Hexagonal W2TaMoP4 from first principles

This crystal was modelled from WMoP2 (P-6m2; itself made from MoP by substitution) by making a 1 + 1 superlattice of Mo and Ta (0001) planes.

PBE: plane-wave DFT (Quantum ESPRESSO), gave the structure
PET-OMAD-S: machine-learned potential, relaxed for itself
PBEsol: plane-wave DFT (VASP), relaxed for itself

Computing times, on virtual CPUs of a shared server
Method | k-points | One run
PBE (Quantum ESPRESSO) | 13×13×3 | 2.6 min on 4 CPUs
PBEsol (VASP) | 13×13×3 | not given
LAK (VASP) | 13×13×3 | not given
PET-OMAD-S | n/a | under 1 s on 1 CPU
One run is the wall time to compute the 8-atom cell from scratch, at fixed geometry with those k-points, plus any analysis of its bands, orbitals and charges, which differs between methods.

The density of states is a broadened average over interpolated bands, and can be 20% or more from the value at the Fermi level itself. The formation energy's elemental references include orthorhombic P. The k-mesh alone can make changes of about 3% in the density of states, so its trend here is hardly resolved.

Formation energy (eV/atom): PBE gives −0.610, PET-OMAD-S gives −0.692, PBEsol gives −0.683
Volume per atom (Å³): PBE gives 14.90, PET-OMAD-S gives 14.47, PBEsol gives 14.53
Bulk modulus (GPa): PET-OMAD-S gives 225
Density of states within 0.4 eV of E_F (states/eV per atom): PBE gives 0.41, PBEsol gives 0.39

It has no band gap in PBE, and the states at the Fermi level are mainly W d, Ta d and Mo d.

At 0 K, PET-OMAD-S finds no imaginary vibration in a supercell of 32 atoms.

The crystal is hexagonal (P-6m2). Its primitive cell in POSCAR format:
W2TaMoP4
1.0
3.2592 0 0
-1.6296 2.8226 0
0 0 12.9559
P Ta Mo W
4 1 1 2
Direct
0.3333 0.6667 0.1198
0.3333 0.6667 0.6269
0.3333 0.6667 0.3802
0.3333 0.6667 0.8731
0 0 0.25
0 0 0.75
0 0 0.9959
0 0 0.5041